Relaxed structures: NiSnO3

In NiSnO3, every Sn atom was replaced by Si, Ge or Pb. Each began in the structure of NiSnO3, and the atoms and the lattice relaxed within its symmetry.

NiSnO3 (R3c), spin-polarized, not the ground state, relaxed in HSE06:
{"group": "R3c", "cell": {"a": 5.211, "c": 13.987}, "sites": [["Ni", "6a", 0, 0, 0.4999], ["O", "18b", 0.0342, 0.3634, 0.27], ["Sn", "6a", 0, 0, 0.205]]}

NiSnO3 (R3c), spin-polarized, not the ground state, relaxed in r2SCAN50:
{"group": "R3c", "cell": {"a": 5.154, "c": 13.849}, "sites": [["Ni", "6a", 0, 0, 0.0007], ["O", "18b", 0.008, 0.3052, 0.3963], ["Sn", "6a", 0, 0, 0.2955]]}

NiSiO3 (R3c), spin-polarized, relaxed in PBEsol:
{"group": "R3c", "cell": {"a": 4.803, "c": 12.571}, "sites": [["Ni", "6a", 0, 0, 0.4936], ["O", "18b", 0.061, 0.341, 0.2733], ["Si", "6a", 0, 0, 0.2014]]}

NiSiO3 (R3c), spin-polarized, relaxed in HSE06:
{"group": "R3c", "cell": {"a": 4.807, "c": 12.571}, "sites": [["Ni", "6a", 0, 0, 0.4928], ["O", "18b", 0.0644, 0.3401, 0.2732], ["Si", "6a", 0, 0, 0.2024]]}

NiGeO3 (R3c), spin-polarized, not the ground state, relaxed in PBEsol:
{"group": "R3c", "cell": {"a": 4.975, "c": 13.153}, "sites": [["Ge", "6a", 0, 0, 0.2044], ["Ni", "6a", 0, 0, 0.4972], ["O", "18b", 0.0452, 0.3521, 0.271]]}

NiGeO3 (R3c), spin-polarized, not the ground state, relaxed in HSE06:
{"group": "R3c", "cell": {"a": 4.97, "c": 13.162}, "sites": [["Ge", "6a", 0, 0, 0.2042], ["Ni", "6a", 0, 0, 0.4967], ["O", "18b", 0.0502, 0.3491, 0.2713]]}

NiGeO3 (R3c), spin-polarized, not the ground state, relaxed in r2SCAN50:
{"group": "R3c", "cell": {"a": 4.911, "c": 12.982}, "sites": [["Ge", "6a", 0, 0, 0.2037], ["Ni", "6a", 0, 0, 0.4953], ["O", "18b", 0.0533, 0.3473, 0.2719]]}

NiPbO3 (R3c), relaxed in r2SCAN (doubtful: the cells may be in different spin or electronic states, so their differences needn't come from the stated change):
{"group": "R3c", "cell": {"a": 5.397, "c": 13.045}, "sites": [["Ni", "6a", 0, 0, 0.4973], ["O", "18b", 0.0899, 0.3401, 0.0765], ["Pb", "6a", 0, 0, 0.2585]]}

NiPbO3 (R3c), relaxed in PBEsol (doubtful: the cells may be in different spin or electronic states, so their differences needn't come from the stated change):
{"group": "R3c", "cell": {"a": 5.389, "c": 13.006}, "sites": [["Ni", "6a", 0, 0, 0.4979], ["O", "18b", 0.0903, 0.342, 0.0755], ["Pb", "6a", 0, 0, 0.2608]]}

NiPbO3 (R3c), relaxed in HSE06 (doubtful: the cells may be in different spin or electronic states, so their differences needn't come from the stated change):
{"group": "R3c", "cell": {"a": 5.378, "c": 13.003}, "sites": [["Ni", "6a", 0, 0, 0.4968], ["O", "18b", 0.0874, 0.3385, 0.0775], ["Pb", "6a", 0, 0, 0.2559]]}

NiGeO3 (R3c), held on the lattice of NiSnO3, spin-polarized, relaxed in r2SCAN:
{"group": "R3c", "cell": {"a": 5.218, "c": 13.97}, "sites": [["Ge", "6a", 0, 0, 0.2119], ["Ni", "6a", 0, 0, 0.0008], ["O", "18b", 0.05, 0.3474, 0.2674]]}

NiGeO3 (R3c), held on the lattice of NiSnO3, spin-polarized, relaxed in PBEsol:
{"group": "R3c", "cell": {"a": 5.219, "c": 13.884}, "sites": [["Ge", "6a", 0, 0, 0.2919], ["Ni", "6a", 0, 0, 0.499], ["O", "18b", 0.0188, 0.3822, 0.0648]]}

NiGeO3 (R3c), held on the lattice of NiSnO3, spin-polarized, relaxed in HSE06:
{"group": "R3c", "cell": {"a": 5.211, "c": 13.987}, "sites": [["Ge", "6a", 0, 0, 0.2129], ["Ni", "6a", 0, 0, 0.0011], ["O", "18b", 0.0512, 0.3459, 0.2669]]}
